Ag2CuRu (I-4m2)

Ag2CuRu was derived from Ag2CuIn (Imm2) by replacing In by Ru.

Method
Our DFT code relaxed the cell in r2SCAN, with our DFT code's soft PAW datasets, plane waves to 500 eV, Gaussian smearing of 0.1 eV. That geometry also served for the hybrid HSE06 (our DFT code). A copy was also relaxed with PBEsol (our DFT code).

Computing times, on virtual CPUs of a shared Intel Xeon server
Method | k-points | One run
r2SCAN (our DFT code) | 12×12×12 | 1.7 min on 4 CPUs
PBEsol (our DFT code) | 12×12×12 | 2.2 min on 2 CPUs
rSCAN (VASP) | 12×12×12 | not given
MS-PBEl (VASP) | 12×12×12 | not given
HSE06 (our DFT code) | 10×10×10 | 4.8 min on 12 CPUs
HSE12s (our DFT code) | 10×10×10 | 3.7 min on 12 CPUs
One run is the wall time to compute the 4-atom cell from scratch, at fixed geometry with those k-points, plus any analysis of its bands, orbitals and charges, which differs between methods.

r2SCAN tends to overstate a metal's moments. The plasma energy is the unscreened one, from the bands' slopes on the Fermi surface, which was sampled on a fine grid of its own, and not on the k-mesh. It is not the plasmon's energy, which is shifted by transitions between bands. Among metals that have been measured, Drude fits to optical data mostly come within 10% of such values for simple and noble metals. They are up to about 40% lower for transition metals and their compounds, and lower still for strongly correlated ones. The mean over directions is a root mean square. HSE06 tends to make a metal's bands too wide and its moments too large, so a GGA is often nearer to measurement. The spins were started parallel, and another order may lie lower.

Properties
Formation energy (eV/atom): r2SCAN gives 0.497, PBEsol gives 0.532
Spin moment per atom (μB): r2SCAN gives 0.48, HSE06 gives 0.53, PBEsol gives 0.29
Volume per atom (Å³): r2SCAN gives 15.24, PBEsol gives 14.66
Drude plasma energy (mean over directions), in eV: r2SCAN gives 5.21, PBEsol gives 3.10

It has no band gap in r2SCAN, and the states at the Fermi level are mainly Ru d. It has none in HSE06 or HSE12s either.

Stability
At 0 K, PBEsol finds no imaginary vibration at the zone centre. In r2SCAN it is unstable against its elements.

Structure
The crystal is tetragonal (I-4m2). Its primitive cell in fractional coordinates:
a, b, c = 4.655, 4.655, 4.655 Å; α, β, γ = 127.91°, 127.91°, 76.78°
Cu 0.5003 0.5003 0
Ag 0.0003 0.0003 0
Ag 0.7503 0.2503 0.5
Ru 0.2503 0.7503 0.5